Relaxed structures: BaTiO3

In BaTiO3, one Ba atom in 9 was replaced by Na or Rb. All runs used one cell of 45 atoms, in which the atoms and the lattice relaxed.

BaTiO3 (R3m), relaxed in HSEsol:
{"group": "R3m", "cell": {"a": 5.602, "c": 6.889}, "sites": [["Ba", "3a", 0, 0, 0.9997], ["O", "9b", 0.1693, 0.3386, 0.319], ["Ti", "3a", 0, 0, 0.5114]]}

Na substituting for Ba in BaTiO3 (R3m), 1 in 9, spin-polarized, relaxed in r2SCAN:
{"group": "R3", "cell": {"a": 9.799, "c": 20.887}, "sites": [["Ba", "3a", 0, 0, 0.3332], ["Ba", "3a", 0, 0, 0.6674], ["Ba", "9b", 0, 0.3337, 0.1109], ["Ba", "9b", 0.0004, 0.6671, 0.223], ["Na", "3a", 0, 0, 0.9911], ["O", "9b", 0.0001, 0.5051, 0.0055], ["O", "9b", 0.0003, 0.835, 0.1161], ["O", "9b", 0.0004, 0.5016, 0.6711], ["O", "9b", 0.0015, 0.8369, 0.7833], ["O", "9b", 0.0016, 0.1706, 0.5609], ["O", "9b", 0.1633, 0.4954, 0.8937], ["O", "9b", 0.1646, 0.1628, 0.4497], ["O", "9b", 0.1653, 0.8314, 0.6713], ["O", "9b", 0.1658, 0.4987, 0.5609], ["Ti", "3a", 0, 0, 0.1603], ["Ti", "3a", 0, 0, 0.4966], ["Ti", "3a", 0, 0, 0.8307], ["Ti", "9b", 0.0005, 0.329, 0.9412], ["Ti", "9b", 0.0059, 0.6667, 0.7178]]}

Na substituting for Ba in BaTiO3 (R3m), 1 in 9, spin-polarized, relaxed in PBEsol:
{"group": "R3", "cell": {"a": 9.729, "c": 20.704}, "sites": [["Ba", "3a", 0, 0, 0.3334], ["Ba", "3a", 0, 0, 0.6675], ["Ba", "9b", 0.0001, 0.3332, 0.1111], ["Ba", "9b", 0.0002, 0.6668, 0.5565], ["Na", "3a", 0, 0, 0.9931], ["O", "9b", 0.0001, 0.5032, 0.0049], ["O", "9b", 0.0002, 0.834, 0.1159], ["O", "9b", 0.0004, 0.5015, 0.3377], ["O", "9b", 0.0009, 0.8357, 0.7828], ["O", "9b", 0.001, 0.1692, 0.5604], ["O", "9b", 0.1644, 0.497, 0.8933], ["O", "9b", 0.1653, 0.1642, 0.4492], ["O", "9b", 0.1658, 0.4989, 0.5604], ["O", "9b", 0.1659, 0.832, 0.0042], ["Ti", "3a", 0, 0, 0.1615], ["Ti", "3a", 0, 0, 0.4973], ["Ti", "3a", 0, 0, 0.8314], ["Ti", "9b", 0.0006, 0.33, 0.942], ["Ti", "9b", 0.0046, 0.6668, 0.7187]]}

Rb substituting for Ba in BaTiO3 (R3m), 1 in 9, spin-polarized, relaxed in r2SCAN:
{"group": "R3", "cell": {"a": 9.839, "c": 20.974}, "sites": [["Ba", "3a", 0, 0, 0.3333], ["Ba", "3a", 0, 0, 0.6667], ["Ba", "9b", 0.0004, 0.3325, 0.1105], ["Ba", "9b", 0.001, 0.6669, 0.5559], ["O", "9b", 0.0001, 0.1727, 0.8921], ["O", "9b", 0.0004, 0.8368, 0.4499], ["O", "9b", 0.001, 0.1701, 0.2275], ["O", "9b", 0.0044, 0.5053, 0.3381], ["O", "9b", 0.1631, 0.8298, 0.3389], ["O", "9b", 0.1633, 0.1632, 0.7828], ["O", "9b", 0.1644, 0.4967, 0.2274], ["O", "9b", 0.1656, 0.1653, 0.1174], ["O", "9b", 0.1657, 0.8279, 0.0048], ["Rb", "3a", 0, 0, 0.0002], ["Ti", "3a", 0, 0, 0.1614], ["Ti", "3a", 0, 0, 0.4961], ["Ti", "3a", 0, 0, 0.8292], ["Ti", "9b", 0.0005, 0.3316, 0.9401], ["Ti", "9b", 0.0021, 0.667, 0.7174]]}

Rb substituting for Ba in BaTiO3 (R3m), 1 in 9, spin-polarized, relaxed in PBEsol:
{"group": "R3", "cell": {"a": 9.762, "c": 20.775}, "sites": [["Ba", "3a", 0, 0, 0.3335], ["Ba", "3a", 0, 0, 0.667], ["Ba", "9b", 0.0004, 0.3326, 0.1108], ["Ba", "9b", 0.001, 0.667, 0.5562], ["O", "9b", 0.0001, 0.5026, 0.0051], ["O", "9b", 0.0001, 0.1718, 0.8916], ["O", "9b", 0.0005, 0.8358, 0.4495], ["O", "9b", 0.001, 0.1691, 0.2271], ["O", "9b", 0.0045, 0.5043, 0.3378], ["O", "9b", 0.1644, 0.1641, 0.7824], ["O", "9b", 0.1653, 0.4976, 0.227], ["O", "9b", 0.1668, 0.1665, 0.1171], ["O", "9b", 0.1668, 0.829, 0.0044], ["Rb", "3a", 0, 0, 0.0005], ["Ti", "3a", 0, 0, 0.1623], ["Ti", "3a", 0, 0, 0.4969], ["Ti", "3a", 0, 0, 0.8301], ["Ti", "9b", 0.0006, 0.3316, 0.941], ["Ti", "9b", 0.002, 0.667, 0.7183]]}
